Orthorhombic Ca3Cu2NiSn3 from first principles

The starting structure is that of CaCuSn (Imm2), with the Cu on one of its sites replaced by Ni.

Method
VASP relaxed the atoms and the lattice in PBE, with PBE PAW potentials (Ca_pv, Ni_pv, Cu, Sn_d), a 520 eV cutoff, Gaussian smearing of 0.1 eV and 6×6×6 k-points along the computed cell's own vectors. The spins are collinear and spin–orbit coupling is left out, so no moment has an orbital part. An atom's moment is the part within a sphere round it, so the atoms' moments needn't add up to the cell's.

Computing times, on virtual CPUs of a shared server
Method | k-points | Work | Runs | Total CPU time
PBE (VASP) | 6×6×6 | 1 cell of 18 atoms, relaxed | 4 | 7.7 h
A total includes any relaxation, mostly from another method's geometry, and further runs for band edges, spin states, other properties or references, whose cells and meshes can differ.

The PBE formation energy is against the pure elements, each relaxed by the same method, and has no fitted corrections. In a test on known compounds, such values lay typically 0.05 eV per atom from measured enthalpies, and over 0.18 in one case of ten. It doesn't show whether the crystal is stable against other compounds.

Structure
The crystal is orthorhombic (Imm2). Its 18-atom cell in fractional coordinates:
a, b, c = 4.58, 7.883, 11.95 Å; α, β, γ = 70.74°, 101.05°, 90°
Ca 0.3357 0.5826 0.6714
Ca 0.1691 0.8366 0.3382
Ca 0 0.9153 0
Ca 0.5 0.51 0
Ca 0.6643 0.2539 0.3286
Ca 0.8309 0.1748 0.6618
Ni 0.106 0.5244 0.212
Ni 0.894 0.7364 0.788
Cu 0.2667 0.0331 0.5335
Cu 0.4312 0.1941 0.8623
Cu 0.7333 0.5666 0.4665
Cu 0.5688 0.0564 0.1377
Sn 0.9316 0.3738 0.8631
Sn 0.3983 0.8953 0.7966
Sn 0.7698 0.857 0.5397
Sn 0.2302 0.3967 0.4603
Sn 0.0684 0.237 0.1369
Sn 0.6017 0.6919 0.2034

Spin moments in μB, in the same order of atoms:
PBE: 0.00 0.00 0.00 0.00 0.00 0.00 0.00 0.00 0.00 0.00 0.00 0.00 0.00 0.00 0.00 0.00 0.00 0.00

Results
Property | Method and value
Net spin moment of the 18-atom cell | PBE gives 0.00 μB
Formation energy | PBE gives −0.468 eV/atom
Volume | PBE gives 22.16 Å³ per atom

In PBE the state given has no atom with a moment of 0.1 μB or more, and no gap or one of under 0.1 eV. Its spins started with sizes of 1.5 μB on Ni. The crystal was first relaxed from a start with parallel spins, and one other pattern of signs was then tried at that geometry. That ended with much the same moments as the first. An order that wasn't tried may lie lower. The relaxation kept the symmetry of the atoms and their starting spins. Any distortions of under 0.02 Å were then averaged out.